Tl2Al2SeTe3 (P3m1)

Tl2Al2SeTe3 was derived from In2Ga2SeTe3 (P3m1; itself made from GaTe by substitution) by replacing Ga by Al, then replacing In by Tl.

How was it computed?
Structure relaxed by rVV10 in our DFT code. Also run on that structure: the hybrid HSE06 (our DFT code) and Hartree-Fock (VASP). Relaxed separately: r2SCAN+rVV10 (VASP).

Computing times, on virtual CPUs of a shared AMD EPYC server
Method | k-points | One run
rVV10 (our DFT code) | 10×10×2 | 68 s on 1 CPU
rMS-RPBEl (VASP) | 10×10×2 | not given
r2SCAN+rVV10 (VASP) | 10×10×2 | not given
Hartree-Fock (VASP) | 6×6×1 | not given
HSE06 (our DFT code) | 6×6×1 | 79 s on 2 CPUs
One run is the wall time to compute the 8-atom cell from scratch, at fixed geometry with those k-points, plus any analysis of its bands, orbitals and charges, which differs between methods.

Spin-orbit coupling is left out of the properties listed below, though the crystal holds Te and Tl. Hartree-Fock is exact exchange with no correlation, and so no screening. Hartree-Fock typically makes a semiconductor's gap 5.9 eV too wide. The geometry comes from the rVV10 functional, which tends to make lattice constants too large, by up to about 3%.

Where are the atoms?
The crystal is trigonal, P3m1 (No. 156), with a = 4.217 Å, c = 17.244 Å. Its sites are Al 1b (1/3, 2/3, 0.1619), 1c (2/3, 1/3, 0.8427); Se 1b (1/3, 2/3, 0.8970); Tl 1c (2/3, 1/3, 0.6867), 1b (1/3, 2/3, 0.3174); Te 1c (2/3, 1/3, 0.4111), 1c (2/3, 1/3, 0.0898), 1b (1/3, 2/3, 0.5934).

What does the calculation predict?
Band gap (eV): rVV10 gives 0.00, HSE06 gives 0.21, r2SCAN+rVV10 gives 0.17, Hartree-Fock gives 4.76
Formation energy (eV/atom): rVV10 gives −0.216, r2SCAN+rVV10 gives −0.312
Volume per atom (Å³): rVV10 gives 33.19, r2SCAN+rVV10 gives 31.98
Bulk modulus (GPa): rVV10 gives 24
Shear modulus (GPa): rVV10 gives 12
Highest TO phonon at Γ (cm⁻¹): rVV10 gives 328, r2SCAN+rVV10 gives 356

It has no band gap in rVV10. Local-orbital vdW-DF in the program SIESTA disagrees on the volume per atom, giving 36.41 Å³.

What is known of its stability?
At 0 K, rVV10 finds no imaginary vibration at the zone centre.